Relaxed structures: AgCu11Al4

Hydrostatic pressure was applied to AgCu11Al4. The atoms and the lattice relaxed at each pressure.

AgCu11Al4 (P-4m2), at 3 GPa, relaxed in PBE (GPAW):
{"group": "P-4m2", "cell": {"a": 3.663, "c": 15.163}, "sites": [["Ag", "1d", 0, 0, 0.5], ["Al", "2g", 0, 0.5, 0.1222], ["Al", "2g", 0, 0.5, 0.6335], ["Cu", "1a", 0, 0, 0], ["Cu", "1b", 0.5, 0.5, 0], ["Cu", "1c", 0.5, 0.5, 0.5], ["Cu", "2e", 0, 0, 0.2446], ["Cu", "2f", 0.5, 0.5, 0.2449], ["Cu", "2g", 0, 0.5, 0.3663], ["Cu", "2g", 0, 0.5, 0.8777]]}

AgCu11Al4 (P-4m2), at 6 GPa, relaxed in PBE (GPAW):
{"group": "P-4m2", "cell": {"a": 3.639, "c": 15.054}, "sites": [["Ag", "1d", 0, 0, 0.5], ["Al", "2g", 0, 0.5, 0.1222], ["Al", "2g", 0, 0.5, 0.6334], ["Cu", "1a", 0, 0, 0], ["Cu", "1b", 0.5, 0.5, 0], ["Cu", "1c", 0.5, 0.5, 0.5], ["Cu", "2e", 0, 0, 0.2446], ["Cu", "2f", 0.5, 0.5, 0.2449], ["Cu", "2g", 0, 0.5, 0.3664], ["Cu", "2g", 0, 0.5, 0.8777]]}

AgCu11Al4 (P-4m2), at 9 GPa, relaxed in PBE (GPAW):
{"group": "P-4m2", "cell": {"a": 3.617, "c": 14.957}, "sites": [["Ag", "1d", 0, 0, 0.5], ["Al", "2g", 0, 0.5, 0.1223], ["Al", "2g", 0, 0.5, 0.6334], ["Cu", "1a", 0, 0, 0], ["Cu", "1b", 0.5, 0.5, 0], ["Cu", "1c", 0.5, 0.5, 0.5], ["Cu", "2e", 0, 0, 0.2446], ["Cu", "2f", 0.5, 0.5, 0.2449], ["Cu", "2g", 0, 0.5, 0.3665], ["Cu", "2g", 0, 0.5, 0.8776]]}
